Relaxed structures: Ag2Cu2Al

Biaxial strain was applied to Ag2Cu2Al in the (0001) plane. Positive strain is tensile. The atoms and the rest of the lattice relaxed, so that the only stress is the imposed one.

Ag2Cu2Al (R3m), -1.6% biaxial strain in the (0001) plane, relaxed in PBEsol (VASP):
{"group": "R3m", "cell": {"a": 2.735, "c": 32.684}, "sites": [["Ag", "3a", 0, 0, 0.197], ["Ag", "3a", 0, 0, 0.6053], ["Al", "3a", 0, 0, 0.7935], ["Cu", "3a", 0, 0, 0.0056], ["Cu", "3a", 0, 0, 0.3986]]}

Ag2Cu2Al (R3m), -0.8% biaxial strain in the (0001) plane, relaxed in PBEsol (VASP):
{"group": "R3m", "cell": {"a": 2.758, "c": 32.473}, "sites": [["Ag", "3a", 0, 0, 0.3947], ["Ag", "3a", 0, 0, 0.803], ["Al", "3a", 0, 0, 0.2065], ["Cu", "3a", 0, 0, 0.6014], ["Cu", "3a", 0, 0, 0.9944]]}

Ag2Cu2Al (R3m), +0.8% biaxial strain in the (0001) plane, relaxed in PBEsol (VASP):
{"group": "R3m", "cell": {"a": 2.802, "c": 32.053}, "sites": [["Ag", "3a", 0, 0, 0.3946], ["Ag", "3a", 0, 0, 0.8031], ["Al", "3a", 0, 0, 0.2066], ["Cu", "3a", 0, 0, 0.6013], ["Cu", "3a", 0, 0, 0.9944]]}

Ag2Cu2Al (R3m), +1.6% biaxial strain in the (0001) plane, relaxed in PBEsol (VASP):
{"group": "R3m", "cell": {"a": 2.824, "c": 31.847}, "sites": [["Ag", "3a", 0, 0, 0.3946], ["Ag", "3a", 0, 0, 0.8031], ["Al", "3a", 0, 0, 0.2066], ["Cu", "3a", 0, 0, 0.6014], ["Cu", "3a", 0, 0, 0.9944]]}

Ag2Cu2Al (R3m), +1.6% biaxial strain in the (0001) plane, other dimensions held, relaxed in PBEsol (VASP):
{"group": "R3m", "cell": {"a": 2.824, "c": 32.261}, "sites": [["Ag", "3a", 0, 0, 0.3945], ["Ag", "3a", 0, 0, 0.8031], ["Al", "3a", 0, 0, 0.2067], ["Cu", "3a", 0, 0, 0.6014], ["Cu", "3a", 0, 0, 0.9943]]}
